Relaxed structures: SrAuSb

In SrAuSb, a fraction x of the Sr atoms was replaced by Ca. Every composition used one cell of 12 atoms with 4 of these sites, and the atoms and the lattice relaxed.

SrAuSb (Amm2), relaxed in r2SCAN (our DFT code):
{"group": "Amm2", "cell": {"a": 4.547, "b": 4.671, "c": 8.1}, "sites": [["Au", "2a", 0, 0, 0.3335], ["Sb", "2a", 0, 0, 0.6666], ["Sr", "2b", 0.5, 0, 0.9999]]}

SrAuSb (Amm2), relaxed in PBEsol (our DFT code):
{"group": "Amm2", "cell": {"a": 4.49, "b": 4.632, "c": 8.017}, "sites": [["Au", "2b", 0.5, 0, 0.6668], ["Sb", "2b", 0.5, 0, 0.3332], ["Sr", "2a", 0, 0, 0]]}

SrAuSb (Amm2), relaxed in AM05 (VASP):
{"group": "Amm2", "cell": {"a": 4.517, "b": 4.634, "c": 8.022}, "sites": [["Au", "2b", 0.5, 0, 0.6667], ["Sb", "2b", 0.5, 0, 0.3333], ["Sr", "2a", 0, 0, 0]]}

SrAuSb (Amm2), relaxed in SOGGA11 (VASP):
{"group": "Amm2", "cell": {"a": 4.751, "b": 4.697, "c": 8.134}, "sites": [["Au", "2b", 0.5, 0, 0.6667], ["Sb", "2b", 0.5, 0, 0.3333], ["Sr", "2a", 0, 0, 0]]}

SrAuSb (started in Amm2), relaxed in r2SCAN+SOC (our DFT code):
{"group": "P-6m2", "cell": {"a": 4.657, "c": 4.551}, "sites": [["Au", "1d", "1/3", "2/3", 0.5], ["Sb", "1f", "2/3", "1/3", 0.5], ["Sr", "1a", 0, 0, 0]]}

SrAuSb (Amm2), relaxed in HSE06 (our DFT code):
{"group": "Amm2", "cell": {"a": 4.551, "b": 4.675, "c": 8.104}, "sites": [["Au", "2b", 0.5, 0, 0.3335], ["Sb", "2b", 0.5, 0, 0.6666], ["Sr", "2a", 0, 0, 0.9999]]}

SrAuSb (Amm2), relaxed in LDA (SIESTA):
{"group": "Amm2", "cell": {"a": 4.369, "b": 4.628, "c": 8.019}, "sites": [["Au", "2b", 0.5, 0, 0.3334], ["Sb", "2b", 0.5, 0, 0.6667], ["Sr", "2a", 0, 0, 0.9999]]}

Sr3CaAu4Sb4 (Fmm2), relaxed in PBEsol (our DFT code):
{"group": "Fmm2", "cell": {"a": 8.864, "b": 9.238, "c": 15.971}, "sites": [["Au", "8b", 0.25, 0.25, 0.4169], ["Au", "8d", 0.2464, 0, 0.1662], ["Ca", "4a", 0, 0, 0], ["Sb", "8b", 0.25, 0.25, 0.0829], ["Sb", "8d", 0.2472, 0, 0.834], ["Sr", "4a", 0, 0, 0.4998], ["Sr", "8c", 0, 0.2496, 0.2501]]}

Sr3CaAu4Sb4 (Fmm2), relaxed in HSE06 (our DFT code):
{"group": "Fmm2", "cell": {"a": 8.999, "b": 9.311, "c": 16.147}, "sites": [["Au", "8b", 0.25, 0.25, 0.4172], ["Au", "8d", 0.2477, 0, 0.1664], ["Ca", "4a", 0, 0, 0.9996], ["Sb", "8b", 0.25, 0.25, 0.0828], ["Sb", "8d", 0.2476, 0, 0.8339], ["Sr", "4a", 0, 0, 0.4997], ["Sr", "8c", 0, 0.2497, 0.2502]]}

SrCaAu2Sb2 (Cm), relaxed in r2SCAN (our DFT code):
{"group": "Cm", "cell": {"a": 9.276, "b": 8.881, "c": 4.625, "beta": 119.9}, "sites": [["Au", "4b", 0.166, 0.2461, 0.6661], ["Ca", "2a", 0.0014, 0, 0.0014], ["Sb", "4b", 0.3336, 0.2535, 0.3335], ["Sr", "2a", 0.4994, 0, 0.9993]]}

SrCaAu2Sb2 (Cm), relaxed in PBEsol (our DFT code):
{"group": "Cm", "cell": {"a": 9.206, "b": 8.726, "c": 4.589, "beta": 119.84}, "sites": [["Au", "4b", 0.3341, 0.2555, 0.3339], ["Ca", "2a", 0.4987, 0.5, 0.9986], ["Sb", "4b", 0.1665, 0.2467, 0.6668], ["Sr", "2a", 0.0001, 0.5, 0]]}

SrCaAu2Sb2 (Cm), relaxed in AM05 (VASP):
{"group": "Cm", "cell": {"a": 9.203, "b": 8.779, "c": 4.589, "beta": 119.84}, "sites": [["Au", "4b", 0.3341, 0.255, 0.3338], ["Ca", "2a", 0.4987, 0.5, 0.9986], ["Sb", "4b", 0.1665, 0.2467, 0.6668], ["Sr", "2a", 0.0003, 0.5, 0.0002]]}

SrCaAu2Sb2 (Cm), relaxed in SOGGA11 (VASP):
{"group": "Cm", "cell": {"a": 9.326, "b": 9.241, "c": 4.655, "beta": 119.93}, "sites": [["Au", "4b", 0.1663, 0.2455, 0.6663], ["Ca", "2a", 0.0006, 0, 0.0007], ["Sb", "4b", 0.3335, 0.2533, 0.3335], ["Sr", "2a", 0.4998, 0, 0.9997]]}

SrCaAu2Sb2 (Cm), relaxed in r2SCAN+SOC (our DFT code):
{"group": "Cm", "cell": {"a": 9.246, "b": 8.879, "c": 4.611, "beta": 119.9}, "sites": [["Au", "4b", 0.3339, 0.2539, 0.3339], ["Ca", "2a", 0.4984, 0.5, 0.9983], ["Sb", "4b", 0.1665, 0.2465, 0.6666], ["Sr", "2a", 0.0007, 0.5, 0.0007]]}

SrCaAu2Sb2 (Cm), relaxed in HSE06 (our DFT code):
{"group": "Cm", "cell": {"a": 9.275, "b": 8.894, "c": 4.636, "beta": 119.87}, "sites": [["Au", "4b", 0.1664, 0.2467, 0.6669], ["Ca", "2a", 0.0005, 0, 0.0004], ["Sb", "4b", 0.3334, 0.2527, 0.3331], ["Sr", "2a", 0.4998, 0, 0.9995]]}

SrCaAu2Sb2 (Cm), relaxed in LDA (SIESTA):
{"group": "Cm", "cell": {"a": 9.214, "b": 8.46, "c": 4.585, "beta": 119.8}, "sites": [["Au", "4b", 0.1657, 0.2415, 0.6658], ["Ca", "2a", 0.0007, 0, 0.0007], ["Sb", "4b", 0.3335, 0.2538, 0.3334], ["Sr", "2a", 0.001, 0.5, 0.0008]]}

SrCa3Au4Sb4 (Fmm2), relaxed in PBEsol (our DFT code):
{"group": "Fmm2", "cell": {"a": 8.577, "b": 9.184, "c": 15.857}, "sites": [["Au", "8b", 0.25, 0.25, 0.4161], ["Au", "8d", 0.2422, 0, 0.1668], ["Ca", "4a", 0, 0, 0.0005], ["Ca", "8c", 0, 0.2494, 0.2499], ["Sb", "8b", 0.25, 0.25, 0.0841], ["Sb", "8d", 0.2462, 0, 0.8328], ["Sr", "4a", 0, 0, 0.5002]]}

SrCa3Au4Sb4 (Fmm2), relaxed in HSE06 (our DFT code):
{"group": "Fmm2", "cell": {"a": 8.783, "b": 9.239, "c": 16.005}, "sites": [["Au", "8b", 0.25, 0.25, 0.4163], ["Au", "8d", 0.2455, 0, 0.1671], ["Ca", "4a", 0, 0, 0.0005], ["Ca", "8c", 0, 0.2497, 0.2497], ["Sb", "8b", 0.25, 0.25, 0.0839], ["Sb", "8d", 0.2469, 0, 0.8327], ["Sr", "4a", 0, 0, 0.5001]]}

CaAuSb (Amm2), relaxed in r2SCAN (our DFT code):
{"group": "Amm2", "cell": {"a": 4.303, "b": 4.598, "c": 7.956}, "sites": [["Au", "2b", 0.5, 0, 0.6668], ["Ca", "2a", 0, 0, 0.0001], ["Sb", "2b", 0.5, 0, 0.3332]]}

CaAuSb (Amm2), relaxed in PBEsol (our DFT code):
{"group": "Amm2", "cell": {"a": 4.204, "b": 4.574, "c": 7.909}, "sites": [["Au", "2b", 0.5, 0, 0.6669], ["Ca", "2a", 0, 0, 0.9998], ["Sb", "2b", 0.5, 0, 0.3333]]}

CaAuSb (Amm2), relaxed in AM05 (VASP):
{"group": "Amm2", "cell": {"a": 4.225, "b": 4.571, "c": 7.902}, "sites": [["Au", "2b", 0.5, 0, 0.6669], ["Ca", "2a", 0, 0, 0.9998], ["Sb", "2b", 0.5, 0, 0.3332]]}

CaAuSb (Amm2), relaxed in SOGGA11 (VASP):
{"group": "Amm2", "cell": {"a": 4.464, "b": 4.626, "c": 8.017}, "sites": [["Au", "2a", 0, 0, 0.3334], ["Ca", "2b", 0.5, 0, 0.9999], ["Sb", "2a", 0, 0, 0.6667]]}

CaAuSb (Amm2), relaxed in r2SCAN+SOC (our DFT code):
{"group": "Amm2", "cell": {"a": 4.298, "b": 4.584, "c": 7.936}, "sites": [["Au", "2b", 0.5, 0, 0.6667], ["Ca", "2a", 0, 0, 0], ["Sb", "2b", 0.5, 0, 0.3333]]}

CaAuSb (Amm2), relaxed in HSE06 (our DFT code):
{"group": "Amm2", "cell": {"a": 4.327, "b": 4.6, "c": 7.969}, "sites": [["Au", "2b", 0.5, 0, 0.3334], ["Ca", "2a", 0, 0, 0.9999], ["Sb", "2b", 0.5, 0, 0.6667]]}

CaAuSb (Amm2), relaxed in LDA (SIESTA):
{"group": "Amm2", "cell": {"a": 4.048, "b": 4.573, "c": 7.93}, "sites": [["Au", "2b", 0.5, 0, 0.3334], ["Ca", "2a", 0, 0, 0], ["Sb", "2b", 0.5, 0, 0.6665]]}
